Relaxed structures: Pb4SnSe5

Biaxial strain was applied to Pb4SnSe5 in the (001) plane. Positive strain is tensile. The atoms and the rest of the lattice relaxed, so that the only stress is the imposed one.

Pb4SnSe5 (I4/mmm), -3% biaxial strain in the (001) plane, relaxed in PBEsol (VASP):
{"group": "I4/mmm", "cell": {"a": 4.164, "c": 30.518}, "sites": [["Pb", "4e", 0, 0, 0.1989], ["Pb", "4e", 0, 0, 0.3997], ["Se", "2b", 0, 0, 0.5], ["Se", "4e", 0, 0, 0.0973], ["Se", "4e", 0, 0, 0.2991], ["Sn", "2a", 0, 0, 0]]}

Pb4SnSe5 (I4/mmm), -1.5% biaxial strain in the (001) plane, relaxed in PBEsol (VASP):
{"group": "I4/mmm", "cell": {"a": 4.228, "c": 30.438}, "sites": [["Pb", "4e", 0, 0, 0.1992], ["Pb", "4e", 0, 0, 0.4], ["Se", "2b", 0, 0, 0.5], ["Se", "4e", 0, 0, 0.0977], ["Se", "4e", 0, 0, 0.2994], ["Sn", "2a", 0, 0, 0]]}

Pb4SnSe5 (I4/mmm), +1.5% biaxial strain in the (001) plane, relaxed in PBEsol (VASP):
{"group": "I4/mmm", "cell": {"a": 4.357, "c": 30.292}, "sites": [["Pb", "4e", 0, 0, 0.1995], ["Pb", "4e", 0, 0, 0.4004], ["Se", "2b", 0, 0, 0.5], ["Se", "4e", 0, 0, 0.0981], ["Se", "4e", 0, 0, 0.2997], ["Sn", "2a", 0, 0, 0]]}

Pb4SnSe5 (I4/mmm), +3% biaxial strain in the (001) plane, relaxed in PBEsol (VASP):
{"group": "I4/mmm", "cell": {"a": 4.421, "c": 30.232}, "sites": [["Pb", "4e", 0, 0, 0.1996], ["Pb", "4e", 0, 0, 0.4006], ["Se", "2b", 0, 0, 0.5], ["Se", "4e", 0, 0, 0.0982], ["Se", "4e", 0, 0, 0.2998], ["Sn", "2a", 0, 0, 0]]}

Pb4SnSe5 (I4/mmm), +3% biaxial strain in the (001) plane, other dimensions held, relaxed in PBEsol (VASP):
{"group": "I4/mmm", "cell": {"a": 4.421, "c": 30.364}, "sites": [["Pb", "4e", 0, 0, 0.1996], ["Pb", "4e", 0, 0, 0.4006], ["Se", "2b", 0, 0, 0.5], ["Se", "4e", 0, 0, 0.0982], ["Se", "4e", 0, 0, 0.2998], ["Sn", "2a", 0, 0, 0]]}
